Relaxed structures: TaNbN2

A uniaxial stress strained TaNbN2 along [0001]. Positive strain is tensile. The atoms and the rest of the lattice relaxed, so that the only stress is the imposed one.

TaNbN2 (P-6m2), -2% uniaxial strain along [0001], relaxed in PBE (GPAW):
{"group": "P-6m2", "cell": {"a": 2.963, "c": 5.661}, "sites": [["N", "2i", "2/3", "1/3", 0.2504], ["Nb", "1a", 0, 0, 0], ["Ta", "1b", 0, 0, 0.5]]}

TaNbN2 (P-6m2), -1% uniaxial strain along [0001], relaxed in PBE (GPAW):
{"group": "P-6m2", "cell": {"a": 2.958, "c": 5.719}, "sites": [["N", "2i", "2/3", "1/3", 0.2505], ["Nb", "1a", 0, 0, 0], ["Ta", "1b", 0, 0, 0.5]]}

TaNbN2 (P-6m2), +1% uniaxial strain along [0001], relaxed in PBE (GPAW):
{"group": "P-6m2", "cell": {"a": 2.948, "c": 5.835}, "sites": [["N", "2i", "2/3", "1/3", 0.2507], ["Nb", "1a", 0, 0, 0], ["Ta", "1b", 0, 0, 0.5]]}

TaNbN2 (P-6m2), +2% uniaxial strain along [0001], relaxed in PBE (GPAW):
{"group": "P-6m2", "cell": {"a": 2.943, "c": 5.892}, "sites": [["N", "2i", "2/3", "1/3", 0.2507], ["Nb", "1a", 0, 0, 0], ["Ta", "1b", 0, 0, 0.5]]}

TaNbN2 (P-6m2), +2% uniaxial strain along [0001], other dimensions held, relaxed in PBE (GPAW):
{"group": "P-6m2", "cell": {"a": 2.953, "c": 5.892}, "sites": [["N", "2i", "2/3", "1/3", 0.2508], ["Nb", "1a", 0, 0, 0], ["Ta", "1b", 0, 0, 0.5]]}
